Relaxed structures: Ge2Sb2O5

In Ge2Sb2O5, every Ge atom was replaced by Sn or Pb. Each began in the structure of Ge2Sb2O5, and the atoms and the lattice relaxed within its symmetry.

Sn2Sb2O5 (P-3m1), unstable to distortion according to a learned potential, relaxed in rev-vdW-DF2 (VASP):
{"group": "P-3m1", "cell": {"a": 3.555, "c": 13.205}, "sites": [["O", "1a", 0, 0, 0], ["O", "2d", "1/3", "2/3", 0.2197], ["O", "2d", "1/3", "2/3", 0.5948], ["Sb", "2c", 0, 0, 0.3415], ["Sn", "2d", "1/3", "2/3", 0.8863]]}

Pb2Sb2O5 (P-3m1), unstable to distortion according to a learned potential, relaxed in rev-vdW-DF2 (VASP):
{"group": "P-3m1", "cell": {"a": 3.589, "c": 13.425}, "sites": [["O", "1a", 0, 0, 0], ["O", "2d", "1/3", "2/3", 0.2304], ["O", "2d", "1/3", "2/3", 0.594], ["Pb", "2d", "1/3", "2/3", 0.8834], ["Sb", "2c", 0, 0, 0.346]]}

Sn2Sb2O5 (P-3m1), held on the lattice of Ge2Sb2O5, relaxed in rev-vdW-DF2 (VASP):
{"group": "P-3m1", "cell": {"a": 3.465, "c": 12.754}, "sites": [["O", "1a", 0, 0, 0], ["O", "2d", "1/3", "2/3", 0.2267], ["O", "2d", "1/3", "2/3", 0.5797], ["Sb", "2c", 0, 0, 0.3505], ["Sn", "2d", "1/3", "2/3", 0.8832]]}
